Relaxed structures: TiV3Al2C2

In TiV3Al2C2, one Al atom in 8 (next to 6 Al and 6 V) was replaced by Ga, Ge or Cd. All runs used one cell of 32 atoms, in which the atoms and the lattice relaxed.

TiV3Al2C2 (P3m1), relaxed in r2SCAN:
{"group": "P3m1", "cell": {"a": 2.918, "c": 13.299}, "sites": [["Al", "1a", 0, 0, 0.2577], ["Al", "1c", "2/3", "1/3", 0.7477], ["C", "1b", "1/3", "2/3", 0.5024], ["C", "1b", "1/3", "2/3", 0.9926], ["Ti", "1c", "2/3", "1/3", 0.0848], ["V", "1a", 0, 0, 0.5863], ["V", "1a", 0, 0, 0.9097], ["V", "1c", "2/3", "1/3", 0.419]]}

Ga substituting for Al (next to 6 Al and 6 V) in TiV3Al2C2 (P3m1), 1 in 8, relaxed in r2SCAN:
{"group": "P3m1", "cell": {"a": 5.842, "c": 13.266}, "sites": [["Al", "1c", "2/3", "1/3", 0.2577], ["Al", "3d", 0.1667, 0.3335, 0.2577], ["Al", "3d", 0.5003, 0.0007, 0.7477], ["C", "1b", "1/3", "2/3", 0.5031], ["C", "1b", "1/3", "2/3", 0.9918], ["C", "3d", 0.3331, 0.1665, 0.5028], ["C", "3d", 0.3332, 0.1666, 0.9922], ["Ga", "1a", 0, 0, 0.7476], ["Ti", "1a", 0, 0, 0.0844], ["Ti", "3d", 0.0003, 0.5001, 0.0844], ["V", "1a", 0, 0, 0.4194], ["V", "1c", "2/3", "1/3", 0.5863], ["V", "1c", "2/3", "1/3", 0.9095], ["V", "3d", 0.0004, 0.5002, 0.4195], ["V", "3d", 0.1664, 0.3328, 0.909], ["V", "3d", 0.1665, 0.3329, 0.5869]]}

Ga substituting for Al (next to 6 Al and 6 V) in TiV3Al2C2 (P3m1), 1 in 8, relaxed in PBEsol:
{"group": "P3m1", "cell": {"a": 5.821, "c": 13.185}, "sites": [["Al", "1c", "2/3", "1/3", 0.2577], ["Al", "3d", 0.1667, 0.3335, 0.2576], ["Al", "3d", 0.5004, 0.0008, 0.7476], ["C", "1b", "1/3", "2/3", 0.5031], ["C", "1b", "1/3", "2/3", 0.992], ["C", "3d", 0.3331, 0.1665, 0.5029], ["C", "3d", 0.3332, 0.1666, 0.9924], ["Ga", "1a", 0, 0, 0.7474], ["Ti", "1a", 0, 0, 0.084], ["Ti", "3d", 0.0003, 0.5002, 0.084], ["V", "1a", 0, 0, 0.4202], ["V", "1c", "2/3", "1/3", 0.5856], ["V", "1c", "2/3", "1/3", 0.9097], ["V", "3d", 0.0004, 0.5002, 0.4203], ["V", "3d", 0.1663, 0.3327, 0.9091], ["V", "3d", 0.1664, 0.3329, 0.5862]]}

Ge substituting for Al (next to 6 Al and 6 V) in TiV3Al2C2 (P3m1), 1 in 8, relaxed in r2SCAN:
{"group": "P3m1", "cell": {"a": 5.847, "c": 13.213}, "sites": [["Al", "1c", "2/3", "1/3", 0.2578], ["Al", "3d", 0.167, 0.3341, 0.2577], ["Al", "3d", 0.5012, 0.0024, 0.7475], ["C", "1b", "1/3", "2/3", 0.5042], ["C", "1b", "1/3", "2/3", 0.9906], ["C", "3d", 0.3329, 0.1664, 0.5032], ["C", "3d", 0.333, 0.1665, 0.9918], ["Ge", "1a", 0, 0, 0.7473], ["Ti", "1a", 0, 0, 0.0843], ["Ti", "3d", 0.0008, 0.5004, 0.0838], ["V", "1a", 0, 0, 0.4197], ["V", "1c", "2/3", "1/3", 0.5867], ["V", "1c", "2/3", "1/3", 0.9089], ["V", "3d", 0.0007, 0.5004, 0.4201], ["V", "3d", 0.1657, 0.3314, 0.9075], ["V", "3d", 0.1658, 0.3316, 0.5884]]}

Ge substituting for Al (next to 6 Al and 6 V) in TiV3Al2C2 (P3m1), 1 in 8, relaxed in PBEsol:
{"group": "P3m1", "cell": {"a": 5.826, "c": 13.129}, "sites": [["Al", "1c", "2/3", "1/3", 0.2577], ["Al", "3d", 0.167, 0.3341, 0.2576], ["Al", "3d", 0.5013, 0.0026, 0.7475], ["C", "1b", "1/3", "2/3", 0.5044], ["C", "1b", "1/3", "2/3", 0.9907], ["C", "3d", 0.3329, 0.1664, 0.5033], ["C", "3d", 0.333, 0.1665, 0.992], ["Ge", "1a", 0, 0, 0.7472], ["Ti", "1a", 0, 0, 0.0838], ["Ti", "3d", 0.0008, 0.5004, 0.0834], ["V", "1a", 0, 0, 0.4203], ["V", "1c", "2/3", "1/3", 0.5862], ["V", "1c", "2/3", "1/3", 0.9091], ["V", "3d", 0.0009, 0.5004, 0.4207], ["V", "3d", 0.1656, 0.3312, 0.9076], ["V", "3d", 0.1657, 0.3314, 0.588]]}

Cd substituting for Al (next to 6 Al and 6 V) in TiV3Al2C2 (P3m1), 1 in 8, relaxed in r2SCAN:
{"group": "P3m1", "cell": {"a": 5.861, "c": 13.39}, "sites": [["Al", "1c", "2/3", "1/3", 0.2576], ["Al", "3d", 0.0014, 0.5007, 0.7478], ["Al", "3d", 0.1663, 0.3326, 0.2576], ["C", "1b", "1/3", "2/3", 0.4999], ["C", "1b", "1/3", "2/3", 0.995], ["C", "3d", 0.3337, 0.1668, 0.5009], ["C", "3d", 0.3338, 0.1669, 0.9942], ["Cd", "1a", 0, 0, 0.7474], ["Ti", "1a", 0, 0, 0.0853], ["Ti", "3d", 0.5004, 0.0007, 0.0861], ["V", "1a", 0, 0, 0.4189], ["V", "1c", "2/3", "1/3", 0.5837], ["V", "1c", "2/3", "1/3", 0.912], ["V", "3d", 0.1681, 0.3362, 0.9137], ["V", "3d", 0.1682, 0.3364, 0.5816], ["V", "3d", 0.5005, 0.001, 0.4182]]}

Cd substituting for Al (next to 6 Al and 6 V) in TiV3Al2C2 (P3m1), 1 in 8, relaxed in PBEsol:
{"group": "P3m1", "cell": {"a": 5.836, "c": 13.309}, "sites": [["Al", "1c", "2/3", "1/3", 0.2575], ["Al", "3d", 0.001, 0.5005, 0.7477], ["Al", "3d", 0.1664, 0.3327, 0.2575], ["C", "1b", "1/3", "2/3", 0.4998], ["C", "1b", "1/3", "2/3", 0.9953], ["C", "3d", 0.3337, 0.1669, 0.501], ["C", "3d", 0.3338, 0.1669, 0.9944], ["Cd", "1a", 0, 0, 0.7473], ["Ti", "1a", 0, 0, 0.085], ["Ti", "3d", 0.5003, 0.0007, 0.0857], ["V", "1a", 0, 0, 0.4194], ["V", "1c", "2/3", "1/3", 0.5832], ["V", "1c", "2/3", "1/3", 0.9121], ["V", "3d", 0.168, 0.336, 0.9137], ["V", "3d", 0.1681, 0.3363, 0.5814], ["V", "3d", 0.5005, 0.0009, 0.4188]]}
